Relaxed structures: InN

In InN, one In atom in 16 was replaced by Si, Mn or Fe. All runs used one cell of 32 atoms, in which the atoms and the lattice relaxed.

Si substituting for In in InN (F-43m), 1 in 16, relaxed in PBEsol (VASP):
{"group": "I-43m", "cell": {"a": 9.883}, "sites": [["In", "6b", 0, 0, 0.5], ["In", "24g", 0.0009, 0.2461, 0.2461], ["N", "8c", 0.1052, 0.1052, 0.8948], ["N", "24g", 0.1242, 0.3726, 0.6274], ["Si", "2a", 0, 0, 0]]}

Mn substituting for In in InN (F-43m), 1 in 16, spin-polarized, relaxed in PBEsol (VASP):
{"group": "I-43m", "cell": {"a": 9.917}, "sites": [["In", "6b", 0, 0, 0.5], ["In", "24g", 0.0001, 0.2474, 0.7526], ["Mn", "2a", 0, 0, 0], ["N", "8c", 0.1128, 0.1128, 0.8872], ["N", "24g", 0.1248, 0.3737, 0.6263]]}

Fe substituting for In in InN (F-43m), 1 in 16, spin-polarized, relaxed in PBEsol (VASP):
{"group": "I-43m", "cell": {"a": 9.916}, "sites": [["Fe", "2a", 0, 0, 0], ["In", "6b", 0, 0, 0.5], ["In", "24g", 0.0001, 0.2474, 0.7526], ["N", "8c", 0.1146, 0.1146, 0.8854], ["N", "24g", 0.1246, 0.3738, 0.6262]]}
